Crystal record: Ti4Al2CP (P-3m1)

This crystal was built from Ti4Al2CN (P-3m1; itself made from Ti2AlN by substitution) by replacing N by P.

The geometry is from PBEsol (VASP, 520 eV cutoff) under symmetry constraints. Values from the machine-learned potential MACE-MPA-0 follow a separate relaxation.

Computing times, on virtual CPUs of a shared server
Method | k-points | One run
PBEsol (VASP) | 15×15×3 | 4.3 min on 1 CPU
TPSS (VASP) | 15×15×3 | 18 min on 2 CPUs
MACE-MPA-0 | n/a | under 1 s on 1 CPU
One run is the wall time to compute the 8-atom cell from scratch, at fixed geometry with those k-points, plus any analysis of its bands, orbitals and charges, which differs between methods.

The density of states is a broadened average over interpolated bands, and can be 20% or more from the value at the Fermi level itself. The formation energy's elemental references include diamond-cubic C and orthorhombic P.

The crystal is trigonal (P-3m1). Its primitive cell in fractional coordinates:
a, b, c = 3.138, 3.138, 13.999 Å; α, β, γ = 90°, 90°, 120°
C 0 0 0
P 0 0 0.5
Al 0.3333 0.6667 0.7612
Al 0.6667 0.3333 0.2388
Ti 0.3333 0.6667 0.08
Ti 0.6667 0.3333 0.6058
Ti 0.6667 0.3333 0.92
Ti 0.3333 0.6667 0.3942

Property | Method and value
Formation energy (eV/atom) | PBEsol gives −0.705, MACE-MPA-0 gives −0.679
Volume per atom (Å³) | PBEsol gives 14.93, MACE-MPA-0 gives 15.00
Bulk modulus (GPa) | MACE-MPA-0 gives 134
Density of states at E_F (states/eV per atom) | PBEsol gives 0.57

It has no band gap in PBEsol, and the states at the Fermi level are mainly Ti d.

At 0 K, MACE-MPA-0 finds no imaginary vibration in a supercell of 32 atoms.